Computed properties of Cu3I2ClBr6 (C2/m)

This crystal was modelled from AgIBr2 (C2/m) by replacing 33.3% of the I by Cl in an ordered pattern, then replacing Ag by Cu.

The geometry is from r2SCAN (our DFT code, 500 eV cutoff) under symmetry constraints. Values from PBEsol (our DFT code) and SOGGA (VASP) follow a separate relaxation.

Computing times, on virtual CPUs of a shared AMD EPYC server
Method | k-points | One run
r2SCAN (our DFT code) | 4×4×3 | 65 s on 1 CPU
r2SCAN (GPAW) | 4×4×3 | not given
PBEsol (our DFT code) | 4×4×3 | 37 s on 1 CPU
SOGGA (VASP) | 4×4×3 | not given
HSE06 (our DFT code) | 2×2×2 | 51 s on 1 CPU
One run is the wall time to compute the 12-atom cell from scratch, at fixed geometry with those k-points, plus any analysis of its bands, orbitals and charges, which differs between methods.

An atom moved by 1.1 Å as the cell relaxed, so its bonds may not be those that it was built with. The cell's proportions changed by 53% as it relaxed. A machine-learned potential finds that this structure, once disturbed, distorts and gains at least 46 meV per atom. The formation energy's elemental references include the Br2 molecule and the I2 molecule. SOGGA is a GGA for solids, which keeps the gradient expansion to second order.

The crystal is monoclinic (C2/m). Its primitive cell in POSCAR format:
Cu3I2ClBr6
1.0
-3.6467 -5.5776 0.6649
-3.6467 5.5776 0.6649
2.2428 0 -8.5475
Br Cu Cl I
6 3 1 2
Direct
0.5219 0.5219 0.8216
0.8461 0.1834 0.8238
0.1834 0.8461 0.8238
0.4781 0.4781 0.1784
0.8166 0.1539 0.1762
0.1539 0.8166 0.1762
0 0 0
0.3431 0.6569 0
0.6569 0.3431 0
0.5 0.5 0.5
0.8285 0.1715 0.5
0.1715 0.8285 0.5

Formation energy (eV/atom): r2SCAN gives −0.298, PBEsol gives −0.278, SOGGA gives −0.274
Volume per atom (Å³): r2SCAN gives 27.59, PBEsol gives 26.10, SOGGA gives 25.08
Bulk modulus (GPa): PBEsol gives 27
Shear modulus (GPa): PBEsol gives 9

It has no band gap in r2SCAN. Local-orbital PBEsol in the program CP2K has no result, as it relaxes the crystal to another structure. The tight-binding model GFN1-xTB has no result, as it relaxes the crystal to another structure.

At 0 K, PBEsol finds it unstable, with imaginary vibration at the zone centre (down to 40i cm⁻¹).